Computed properties of V4MoWO16 (C2)

This crystal was built from Nb2WO8 (Cmm2; itself made from V2MoO8 by substitution) by replacing Nb by V, then replacing 50% of the W by Mo in an ordered pattern.

Method
We optimised the atoms and lattice with plane-wave r2SCAN in VASP, keeping the symmetry. We then ran the hybrid HSE06 (VASP) on the result. For comparison we relaxed it with PBEsol (Quantum ESPRESSO).

Computing times, on virtual CPUs of a shared AMD EPYC server
Method | k-points | One run
r2SCAN (VASP) | 4×4×2 | not given
r2SCAN (GPAW) | 4×4×2 | 19 min on 8 CPUs
PBEsol (Quantum ESPRESSO) | 4×4×2 | not given
LAK (VASP) | 4×4×2 | not given
HSE06 (VASP) | 2×2×1 | not given
One run is the wall time to compute the 22-atom cell from scratch, at fixed geometry with those k-points, plus any analysis of its bands, orbitals and charges, which differs between methods.

Spin-orbit coupling is left out of the properties listed below, though the crystal holds W.

Structure
The crystal is monoclinic, C2 (No. 5), with a = 7.346 Å, b = 8.046 Å, c = 9.795 Å, β = 100.8°. Its sites are O 2a (0, 0.030, 0), 2a (0, 0.528, 0), 4c (0.146, 0.271, 0.582), 4c (0.354, 0.270, 0.418), 4c (0.049, 0.275, 0.196), 4c (0.049, 0.779, 0.196), 4c (0.093, 0.031, 0.376), 4c (0.094, 0.531, 0.374), 4c (0.251, 0.787, 0.000); V 4c (0.094, 0.730, 0.377), 4c (0.093, 0.230, 0.376); Mo 2a (0, 0.243, 0); W 2a (0, 0.744, 0).

Properties
Method | Band gap (eV) | Formation energy (eV/atom) | Volume per atom (Å³) | Harmonic-mean electron mass (m_e)
r2SCAN | 1.18 | −2.355 | 12.92 | 0.930
HSE06 | 2.11 | n/a | n/a | n/a
PBEsol | 0.82 | −2.220 | 12.80 | 0.834

In r2SCAN the gap is nearly direct in this ordered cell; the valence edge is mainly O p; the conduction edge is mainly V d and Mo d.

Stability
At 0 K, the machine-learned potential PET-OMat-S finds it unstable, with imaginary vibration at the zone centre (down to 66i cm⁻¹).